Relaxed structures: Ge5Se3Te2

In Ge5Se3Te2, every Ge atom was replaced by Cd, Sn or Pb. Each began in the structure of Ge5Se3Te2, and the atoms and the lattice relaxed within its symmetry.

Ge5Se3Te2 (R-3m), unstable to distortion according to a learned potential, relaxed in r2SCAN (VASP):
{"group": "R-3m", "cell": {"a": 4.077, "c": 49.767}, "sites": [["Ge", "3a", 0, 0, 0], ["Ge", "6c", 0, 0, 0.1983], ["Ge", "6c", 0, 0, 0.3967], ["Se", "3b", 0, 0, 0.5], ["Se", "6c", 0, 0, 0.3016], ["Te", "6c", 0, 0, 0.0993]]}

Ge5Se3Te2 (R-3m), unstable to distortion according to a learned potential, relaxed in PBEsol (VASP):
{"group": "R-3m", "cell": {"a": 4.035, "c": 49.249}, "sites": [["Ge", "3a", 0, 0, 0], ["Ge", "6c", 0, 0, 0.1982], ["Ge", "6c", 0, 0, 0.3965], ["Se", "3b", 0, 0, 0.5], ["Se", "6c", 0, 0, 0.3017], ["Te", "6c", 0, 0, 0.0992]]}

Cd5Se3Te2 (R-3m), unstable to distortion according to a learned potential, relaxed in r2SCAN (VASP):
{"group": "R-3m", "cell": {"a": 4.131, "c": 50.976}, "sites": [["Cd", "3a", 0, 0, 0], ["Cd", "6c", 0, 0, 0.1982], ["Cd", "6c", 0, 0, 0.3963], ["Se", "3b", 0, 0, 0.5], ["Se", "6c", 0, 0, 0.3017], ["Te", "6c", 0, 0, 0.0991]]}

Cd5Se3Te2 (R-3m), unstable to distortion according to a learned potential, relaxed in PBEsol (VASP):
{"group": "R-3m", "cell": {"a": 4.063, "c": 50.896}, "sites": [["Cd", "3a", 0, 0, 0], ["Cd", "6c", 0, 0, 0.198], ["Cd", "6c", 0, 0, 0.3958], ["Se", "3b", 0, 0, 0.5], ["Se", "6c", 0, 0, 0.3017], ["Te", "6c", 0, 0, 0.0991]]}

Sn5Se3Te2 (R-3m), relaxed in PBEsol (VASP):
{"group": "R-3m", "cell": {"a": 4.307, "c": 52.54}, "sites": [["Se", "3b", 0, 0, 0.5], ["Se", "6c", 0, 0, 0.3017], ["Sn", "3a", 0, 0, 0], ["Sn", "6c", 0, 0, 0.1981], ["Sn", "6c", 0, 0, 0.3964], ["Te", "6c", 0, 0, 0.0992]]}

Pb5Se3Te2 (R-3m), relaxed in r2SCAN (VASP):
{"group": "R-3m", "cell": {"a": 4.469, "c": 54.681}, "sites": [["Pb", "3a", 0, 0, 0], ["Pb", "6c", 0, 0, 0.1982], ["Pb", "6c", 0, 0, 0.3966], ["Se", "3b", 0, 0, 0.5], ["Se", "6c", 0, 0, 0.3016], ["Te", "6c", 0, 0, 0.0992]]}

Pb5Se3Te2 (R-3m), relaxed in PBEsol (VASP):
{"group": "R-3m", "cell": {"a": 4.41, "c": 53.969}, "sites": [["Pb", "3a", 0, 0, 0], ["Pb", "6c", 0, 0, 0.1982], ["Pb", "6c", 0, 0, 0.3966], ["Se", "3b", 0, 0, 0.5], ["Se", "6c", 0, 0, 0.3016], ["Te", "6c", 0, 0, 0.0992]]}

Sn5Se3Te2 (R-3m), held on the lattice of Ge5Se3Te2, relaxed in r2SCAN (VASP):
{"group": "R-3m", "cell": {"a": 4.077, "c": 49.761}, "sites": [["Se", "3b", 0, 0, 0.5], ["Se", "6c", 0, 0, 0.3019], ["Sn", "3a", 0, 0, 0], ["Sn", "6c", 0, 0, 0.1981], ["Sn", "6c", 0, 0, 0.3963], ["Te", "6c", 0, 0, 0.0991]]}

Sn5Se3Te2 (R-3m), held on the lattice of Ge5Se3Te2, relaxed in PBEsol (VASP):
{"group": "R-3m", "cell": {"a": 4.035, "c": 49.257}, "sites": [["Se", "3b", 0, 0, 0.5], ["Se", "6c", 0, 0, 0.302], ["Sn", "3a", 0, 0, 0], ["Sn", "6c", 0, 0, 0.198], ["Sn", "6c", 0, 0, 0.3962], ["Te", "6c", 0, 0, 0.0991]]}
